CoRh2Pd (I-4m2)

CoRh2Pd was built from RuRh2Pt (I-4m2) by replacing Ru by Co, then replacing Pt by Pd.

We optimised the atoms and lattice with plane-wave r2SCAN in our DFT code, keeping the symmetry. We then ran rMS-RPBEl (VASP) on the result. For comparison we relaxed it with PBEsol (our DFT code) and the machine-learned potential SevenNet-l3i5.

Computing times, on virtual CPUs of a shared AMD EPYC server
Method | k-points | One run
r2SCAN (our DFT code) | 13×13×13 | 4.1 min on 1 CPU
PBEsol (our DFT code) | 13×13×13 | 2 min on 1 CPU
rMS-RPBEl (VASP) | 13×13×13 | not given
SCAN (VASP) | 13×13×13 | not given
SevenNet-l3i5 | n/a | under 1 s on 1 CPU
PBEsol+DMFT (w2dynamics) | 16×16×16 | not given
One run is the wall time to compute the 4-atom cell from scratch, at fixed geometry with those k-points, plus any analysis of its bands, orbitals and charges, which differs between methods. DMFT's k-points and times are for primitive cells, which can have fewer atoms, and one run covers its bands and all the iterations of its loop.

r2SCAN tends to overstate a metal's moments. rMS-RPBEl is a regularised meta-GGA “made simple”, meant for molecules on metals. The density of states is a broadened average over interpolated bands, and can be 20% or more from the value at the Fermi level itself. Bulk CoRh2Pd was computed with parallel spins. At its relaxed geometry under PBEsol, the lower of two antiparallel starts ends about 30 meV per magnetic atom higher, and no other order was tried. That test may not hold for r2SCAN, which finds much larger moments.

The crystal is tetragonal (I-4m2). Its primitive cell in extended XYZ format, in Å:
4
Lattice="3.8208 0 2.6813 3.8208 0 -2.6813 -3.8208 2.6813 0" pbc="T T T"
Co 0 0 0
Rh 3.821 0 0
Rh 1.91 1.341 -1.341
Pd 1.91 1.341 1.341

Property | r2SCAN | PBEsol | SevenNet-l3i5 | rMS-RPBEl
Formation energy (eV/atom) | 0.060 | 0.108 | 0.143 | n/a
Spin moment per atom (μB) | 1.16 | 0.61 | n/a | 0.74
Volume per atom (Å³) | 13.73 | 13.14 | 13.92 | n/a
Bulk modulus (GPa) | n/a | 241 | n/a | n/a
Density of states at E_F (states/eV per atom) | 1.03 | 1.60 | n/a | 1.54
Shear modulus (GPa) | n/a | 116 | n/a | n/a

It has no band gap in r2SCAN, and the states at the Fermi level are mainly Rh d and Co d. Dynamical mean-field theory (PBEsol+DMFT in w2dynamics; U = 7.3 eV and J = 0.88 eV on Co d; U = 5.1 eV and J = 0.7 eV on Pd d; U = 4.5 eV and J = 0.67 eV on Rh d) describes the paramagnet at 600 K. Such results depend on U and J. The paramagnet is a metal whose quasiparticles are damped, so its mass enhancement is rough. It has a mass enhancement of 2.8 and unscreened d moments of up to 1.5 μB.

At 0 K, r2SCAN finds no imaginary vibration at the zone centre, though SevenNet-l3i5 finds almost no stiffness against one strain. In r2SCAN it is unstable against its elements.